Relaxed structures: TlCuTiSe3

In TlCuTiSe3, a fraction x of the Tl atoms was replaced by Cs. Every composition used one cell of 12 atoms with 2 of these sites, and the atoms and the lattice relaxed.

TlCuTiSe3 (P21/m), relaxed in r2SCAN (VASP):
{"group": "P2_1/m", "cell": {"a": 8.344, "b": 3.758, "c": 9.642, "beta": 112.71}, "sites": [["Cu", "2e", 0.4219, 0.75, 0.8973], ["Se", "2e", 0.036, 0.25, 0.3698], ["Se", "2e", 0.2602, 0.25, 0.9413], ["Se", "2e", 0.396, 0.75, 0.6413], ["Ti", "2e", 0.1963, 0.25, 0.667], ["Tl", "2e", 0.248, 0.75, 0.2298]]}

CsTlCu2Ti2Se6 (Pm), relaxed in r2SCAN (VASP):
{"group": "Pm", "cell": {"a": 8.783, "b": 3.793, "c": 9.864, "beta": 115.16}, "sites": [["Cs", "1b", 0.2392, 0.5, 0.2229], ["Cu", "1a", 0.5861, 0, 0.1049], ["Cu", "1b", 0.428, 0.5, 0.8984], ["Se", "1a", 0.0233, 0, 0.3764], ["Se", "1a", 0.2773, 0, 0.9391], ["Se", "1a", 0.6172, 0, 0.3596], ["Se", "1b", 0.3855, 0.5, 0.6428], ["Se", "1b", 0.7364, 0.5, 0.0638], ["Se", "1b", 0.9719, 0.5, 0.6379], ["Ti", "1a", 0.1945, 0, 0.6673], ["Ti", "1b", 0.8061, 0.5, 0.3392], ["Tl", "1a", 0.7344, 0, 0.7478]]}

CsTlCu2Ti2Se6 (Pm), relaxed in PBEsol (VASP):
{"group": "Pm", "cell": {"a": 8.611, "b": 3.731, "c": 9.712, "beta": 115.04}, "sites": [["Cs", "1b", 0.2383, 0.5, 0.2247], ["Cu", "1a", 0.5848, 0, 0.106], ["Cu", "1b", 0.426, 0.5, 0.8976], ["Se", "1a", 0.0234, 0, 0.3771], ["Se", "1a", 0.2718, 0, 0.9406], ["Se", "1a", 0.6126, 0, 0.3624], ["Se", "1b", 0.3927, 0.5, 0.6419], ["Se", "1b", 0.7383, 0.5, 0.0605], ["Se", "1b", 0.9709, 0.5, 0.6362], ["Ti", "1a", 0.1991, 0, 0.6685], ["Ti", "1b", 0.8015, 0.5, 0.3362], ["Tl", "1a", 0.7406, 0, 0.7484]]}

CsCuTiSe3 (P21/m), relaxed in PBEsol (VASP):
{"group": "P2_1/m", "cell": {"a": 9.003, "b": 3.764, "c": 9.883, "beta": 116.81}, "sites": [["Cs", "2e", 0.2563, 0.75, 0.2379], ["Cu", "2e", 0.4187, 0.75, 0.8965], ["Se", "2e", 0.0197, 0.25, 0.368], ["Se", "2e", 0.2746, 0.25, 0.9398], ["Se", "2e", 0.3751, 0.75, 0.6405], ["Ti", "2e", 0.1929, 0.25, 0.6641]]}
